Relaxed structures: Sn5Ge4Si7

In Sn5Ge4Si7, every Sn atom was replaced by C or Pb. Each began in the structure of Sn5Ge4Si7, and the atoms and the lattice relaxed within its symmetry.

Sn5Ge4Si7 (Pm), relaxed in PBEsol (GPAW):
{"group": "Pm", "cell": {"a": 7.13, "b": 4.086, "c": 13.631, "beta": 90.1}, "sites": [["Ge", "1a", 0.1719, 0, 0.9807], ["Ge", "1a", 0.8311, 0, 0.5109], ["Ge", "1b", 0.6449, 0.5, 0.2864], ["Ge", "1b", 0.6639, 0.5, 0.9805], ["Si", "1a", 0.1765, 0, 0.4769], ["Si", "1a", 0.8349, 0, 0.0286], ["Si", "1b", 0.3333, 0.5, 0.706], ["Si", "1b", 0.3354, 0.5, 0.5311], ["Si", "1b", 0.3358, 0.5, 0.0394], ["Si", "1b", 0.3434, 0.5, 0.2134], ["Si", "1b", 0.6534, 0.5, 0.4644], ["Sn", "1a", 0.1828, 0, 0.7849], ["Sn", "1a", 0.1856, 0, 0.2872], ["Sn", "1a", 0.8234, 0, 0.2183], ["Sn", "1a", 0.835, 0, 0.7025], ["Sn", "1b", 0.6486, 0.5, 0.7888]]}

C5Ge4Si7 (Pm), unstable to distortion according to a learned potential, relaxed in PBEsol (GPAW):
{"group": "Pm", "cell": {"a": 7.183, "b": 2.724, "c": 11.864, "beta": 96.35}, "sites": [["C", "1a", 0.016, 0, 0.7163], ["C", "1a", 0.1755, 0, 0.2584], ["C", "1a", 0.8908, 0, 0.8019], ["C", "1a", 0.979, 0, 0.2157], ["C", "1b", 0.8913, 0.5, 0.1925], ["Ge", "1a", 0.2822, 0, 0.0959], ["Ge", "1a", 0.6348, 0, 0.3576], ["Ge", "1b", 0.6786, 0.5, 0.7612], ["Ge", "1b", 0.6973, 0.5, 0.0597], ["Si", "1a", 0.9332, 0, 0.5519], ["Si", "1a", 0.9631, 0, 0.9627], ["Si", "1b", 0.2008, 0.5, 0.7225], ["Si", "1b", 0.2883, 0.5, 0.5338], ["Si", "1b", 0.3035, 0.5, 0.3317], ["Si", "1b", 0.4336, 0.5, 0.8844], ["Si", "1b", 0.6321, 0.5, 0.5538]]}

Pb5Ge4Si7 (Pm), relaxed in PBEsol (GPAW):
{"group": "Pm", "cell": {"a": 7.035, "b": 3.991, "c": 14.642, "beta": 93.56}, "sites": [["Ge", "1a", 0.2084, 0, 0.0121], ["Ge", "1a", 0.7868, 0, 0.4926], ["Ge", "1b", 0.6291, 0.5, 0.7044], ["Ge", "1b", 0.7023, 0.5, 0.0145], ["Pb", "1a", 0.1875, 0, 0.7077], ["Pb", "1a", 0.3153, 0, 0.2019], ["Pb", "1a", 0.8256, 0, 0.7872], ["Pb", "1a", 0.8916, 0, 0.3148], ["Pb", "1b", 0.6516, 0.5, 0.198], ["Si", "1a", 0.1361, 0, 0.5281], ["Si", "1a", 0.866, 0, 0.9677], ["Si", "1b", 0.1728, 0.5, 0.3145], ["Si", "1b", 0.2858, 0.5, 0.4729], ["Si", "1b", 0.3589, 0.5, 0.7922], ["Si", "1b", 0.3684, 0.5, 0.9544], ["Si", "1b", 0.6138, 0.5, 0.537]]}

Pb5Ge4Si7 (Pm), held on the lattice of Sn5Ge4Si7, relaxed in r2SCAN (VASP):
{"group": "Pm", "cell": {"a": 7.153, "b": 4.099, "c": 13.65, "beta": 90.12}, "sites": [["Ge", "1a", 0.132, 0, 0.9783], ["Ge", "1a", 0.751, 0, 0.5197], ["Ge", "1b", 0.5725, 0.5, 0.286], ["Ge", "1b", 0.6176, 0.5, 0.9762], ["Pb", "1a", 0.0952, 0, 0.774], ["Pb", "1a", 0.131, 0, 0.295], ["Pb", "1a", 0.5423, 0, 0.8182], ["Pb", "1a", 0.7627, 0, 0.2145], ["Pb", "1b", 0.7648, 0.5, 0.6814], ["Si", "1a", 0.0988, 0, 0.487], ["Si", "1a", 0.7943, 0, 0.0232], ["Si", "1b", 0.2644, 0.5, 0.5343], ["Si", "1b", 0.2828, 0.5, 0.2089], ["Si", "1b", 0.2917, 0.5, 0.0375], ["Si", "1b", 0.3235, 0.5, 0.7051], ["Si", "1b", 0.5755, 0.5, 0.4606]]}

Pb5Ge4Si7 (Pm), held on the lattice of Sn5Ge4Si7, relaxed in PBEsol (GPAW):
{"group": "Pm", "cell": {"a": 7.147, "b": 4.082, "c": 13.608, "beta": 90.11}, "sites": [["Ge", "1a", 0.1333, 0, 0.9752], ["Ge", "1a", 0.7502, 0, 0.5208], ["Ge", "1b", 0.5712, 0.5, 0.2858], ["Ge", "1b", 0.6186, 0.5, 0.9751], ["Pb", "1a", 0.0913, 0, 0.7715], ["Pb", "1a", 0.1321, 0, 0.2974], ["Pb", "1a", 0.5419, 0, 0.8184], ["Pb", "1a", 0.7642, 0, 0.214], ["Pb", "1b", 0.7664, 0.5, 0.6814], ["Si", "1a", 0.0982, 0, 0.4901], ["Si", "1a", 0.7965, 0, 0.0217], ["Si", "1b", 0.2643, 0.5, 0.5362], ["Si", "1b", 0.2795, 0.5, 0.2075], ["Si", "1b", 0.2918, 0.5, 0.0354], ["Si", "1b", 0.3268, 0.5, 0.7075], ["Si", "1b", 0.5739, 0.5, 0.462]]}
